Relaxed structures: BaSrZr2O6

Shear strain was applied to BaSrZr2O6 between [010] and [001]. The strain is the decrease of the right angle between them, in hundredths of a radian. Indices refer to the conventional cell of the ordered crystal (Amm2). On the cubic axes of the simpler crystal in which Sr and Ba aren't told apart, [001] is of the type <110> and [010] is of the type <110>. Only the atoms relaxed in the strained cells.

BaSrZr2O6 (Amm2), +1.5% shear strain between [010] and [001], relaxed in PBEsol (Quantum ESPRESSO):
{"group": "Pm", "cell": {"a": 4.131, "b": 8.307, "c": 4.193, "beta": 90.18}, "sites": [["Ba", "1a", 0.9963, 0, 0.9921], ["O", "1a", 0.4956, 0, 0.5122], ["O", "1b", 0.4951, 0.5, 0.535], ["O", "2c", 0.4955, 0.2552, 0.0081], ["O", "2c", 0.9959, 0.2563, 0.5238], ["Sr", "1b", 0.9978, 0.5, 0.9481], ["Zr", "2c", 0.4961, 0.2529, 0.4945]]}

BaSrZr2O6 (Amm2), +3% shear strain between [010] and [001], relaxed in PBEsol (Quantum ESPRESSO):
{"group": "Pm", "cell": {"a": 4.1, "b": 8.307, "c": 4.224, "beta": 90.18}, "sites": [["Ba", "1a", 0.9963, 0, 0.9876], ["O", "1a", 0.4955, 0, 0.5119], ["O", "1b", 0.4952, 0.5, 0.5356], ["O", "2c", 0.4956, 0.2557, 0.0093], ["O", "2c", 0.9959, 0.2556, 0.5314], ["Sr", "1b", 0.9978, 0.5, 0.9419], ["Zr", "2c", 0.496, 0.2529, 0.4909]]}

BaSrZr2O6 (Amm2), +4.5% shear strain between [010] and [001], relaxed in PBEsol (Quantum ESPRESSO):
{"group": "Pm", "cell": {"a": 4.068, "b": 8.307, "c": 4.256, "beta": 90.18}, "sites": [["Ba", "1a", 0.9962, 0, 0.983], ["O", "1a", 0.4954, 0, 0.5111], ["O", "1b", 0.4949, 0.5, 0.5353], ["O", "2c", 0.4958, 0.2563, 0.0107], ["O", "2c", 0.9959, 0.2549, 0.5392], ["Sr", "1b", 0.9979, 0.5, 0.9366], ["Zr", "2c", 0.496, 0.2529, 0.4871]]}
